Relaxed structures: CsRbH2

In CsRbH2, every Cs atom was replaced by K or Tl. Each began in the structure of CsRbH2, and the atoms and the lattice relaxed within its symmetry.

TlRbH2 (P4/mmm), held on the lattice of CsRbH2, relaxed in PBEsol (Quantum ESPRESSO):
{"group": "P4/mmm", "cell": {"a": 3.623, "c": 7.26}, "sites": [["H", "2h", 0.5, 0.5, 0.2575], ["Rb", "1a", 0, 0, 0], ["Tl", "1b", 0, 0, 0.5]]}
